Computed properties of Mg2BVO6 (R3)

The starting structure is that of ZnGeO3 (R-3), with Ge replaced by equal parts of B and V and Zn replaced by Mg in one ordered arrangement.

How was it computed?
We optimised the atoms and lattice with plane-wave PBEsol in Quantum ESPRESSO, keeping the symmetry. We then ran the hybrid HSE06 (VASP) on the result. For comparison we relaxed it with the machine-learned potential PET-MAD-S 1.6.

Computing times, on virtual CPUs of a shared server
Method | k-points | One run
PBEsol (Quantum ESPRESSO) | 6×6×6 | 2.2 min on 2 CPUs
HSE06 (VASP) | 3×3×3 | not given
PET-MAD-S 1.6 | n/a | under 1 s on 1 CPU
One run is the wall time to compute the 10-atom cell from scratch, at fixed geometry with those k-points, plus any analysis of its bands, orbitals and charges, which differs between methods.

The HSE06 k-mesh misses a band edge, which was reached by a step of 0.11 eV along the PBEsol bands.

Where are the atoms?
The crystal is trigonal (R3). Its primitive cell in POSCAR format:
Mg2BVO6
1.0
2.4052 -1.3886 4.744
0 2.7773 4.744
-2.4052 -1.3886 4.744
B O Mg V
1 6 2 1
Direct
0.0915 0.0915 0.0915
0.5998 0.9386 0.2254
0.9386 0.2254 0.5998
0.2254 0.5998 0.9386
0.3973 0.0507 0.817
0.817 0.3973 0.0507
0.0507 0.817 0.3973
0.6582 0.6582 0.6582
0.3549 0.3549 0.3549
0.8665 0.8665 0.8665

What does the calculation predict?
Property | Method and value
Band gap (eV) | PBEsol gives 2.96, HSE06 gives 4.46
Formation energy (eV/atom) | PBEsol gives −2.554
Volume per atom (Å³) | PBEsol gives 9.51, PET-MAD-S 1.6 gives 9.50
Bulk modulus (GPa) | PET-MAD-S 1.6 gives 135
Harmonic-mean electron mass (m_e) | PBEsol gives 2.852

In PBEsol the gap is indirect; the valence edge is mainly O p; the conduction edge is mainly V d.

What is known of its stability?
At 0 K, PBEsol finds no imaginary vibration at the zone centre.